CaZn3S4 (P3m1)

This crystal was modelled from MgZn3S4 (P3m1; itself made from ZnS by substitution) by replacing Mg by Ca.

How was it computed?
The geometry is from PBEsol (VASP, 450 eV cutoff) under symmetry constraints. Single-point runs followed with the hybrid HSE06@PBE (GPAW). Values from the machine-learned potential PET-OMAD-S follow a separate relaxation.

Computing times, on virtual CPUs of a shared server
Method | k-points | One run
PBEsol (VASP) | 8×8×2 | not given
GLLB-SC (GPAW) | 8×8×2 | 92 s on 2 CPUs
HSE06@PBE (GPAW) | 4×4×1 | 71 s on 2 CPUs
PET-OMAD-S | n/a | under 1 s on 1 CPU
One run is the wall time to compute the 8-atom cell from scratch, at fixed geometry with those k-points, plus any analysis of its bands, orbitals and charges, which differs between methods.

A machine-learned potential finds that this structure, once disturbed, distorts and gains at least 30 meV per atom. The formation energy's elemental references include the S8 molecule.

Where are the atoms?
data_CaZn3S4
_symmetry_space_group_name_H-M 'P3m1'
_symmetry_Int_Tables_number 156
_cell_length_a 3.886
_cell_length_b 3.886
_cell_length_c 13.174
_cell_angle_alpha 90
_cell_angle_beta 90
_cell_angle_gamma 120
loop_
_atom_site_label
_atom_site_fract_x
_atom_site_fract_y
_atom_site_fract_z
Ca1 0.3333 0.6667 0.2545
S1 0.6667 0.3333 0.9274
S2 0.3333 0.6667 0.4621
S3 0 0 0.6955
S4 0 0 0.1577
Zn1 0.6667 0.3333 0.7508
Zn2 0 0 0.5198
Zn3 0 0 0.9821

What is known of its stability?
At 0 K, PBEsol finds it unstable against strain.

What does the calculation predict?
Property | Method and value
Band gap (eV) | PBEsol gives 1.91, HSE06@PBE gives 3.13
Formation energy (eV/atom) | PBEsol gives −1.010, PET-OMAD-S gives −1.027
Volume per atom (Å³) | PBEsol gives 21.53, PET-OMAD-S gives 21.50
Harmonic-mean electron mass (m_e) | PBEsol gives 0.191

In PBEsol the gap is nearly direct; the valence edge is mainly S p; the conduction edge is mainly Zn s and S s.